Relaxed structures: CoSi

In CoSi, one Si atom in 16 was replaced by Zn, Ge or In. All runs used one cell of 32 atoms, in which the atoms and the lattice relaxed.

Ge substituting for Si in CoSi (P213), 1 in 16, relaxed in PBE (VASP):
{"group": "R3", "cell": {"a": 12.557, "c": 7.706}, "sites": [["Co", "3a", 0, 0, 0.6015], ["Co", "9b", 0.001, 0.501, 0.6052], ["Co", "9b", 0.013, 0.6309, 0.1315], ["Co", "9b", 0.0132, 0.1335, 0.1353], ["Co", "9b", 0.0346, 0.2147, 0.4649], ["Co", "9b", 0.1778, 0.4624, 0.4633], ["Ge", "3a", 0, 0, 0.9076], ["Si", "9b", 0.0001, 0.5002, 0.9064], ["Si", "9b", 0.0522, 0.3548, 0.6972], ["Si", "9b", 0.0529, 0.8542, 0.6956], ["Si", "9b", 0.136, 0.1147, 0.3646], ["Si", "9b", 0.1447, 0.6987, 0.6995]]}

In substituting for Si in CoSi (P213), 1 in 16, relaxed in PBE (VASP):
{"group": "R3", "cell": {"a": 12.603, "c": 7.812}, "sites": [["Co", "3a", 0, 0, 0.1608], ["Co", "9b", 0.0483, 0.7041, 0.9515], ["Co", "9b", 0.0497, 0.2108, 0.9595], ["Co", "9b", 0.139, 0.0134, 0.6042], ["Co", "9b", 0.1539, 0.4528, 0.9509], ["Co", "9b", 0.1662, 0.8304, 0.4766], ["In", "3a", 0, 0, 0.8414], ["Si", "9b", 0.0215, 0.8841, 0.3858], ["Si", "9b", 0.023, 0.3856, 0.3885], ["Si", "9b", 0.0336, 0.8119, 0.7142], ["Si", "9b", 0.1658, 0.8319, 0.1775], ["Si", "9b", 0.1884, 0.7205, 0.724]]}
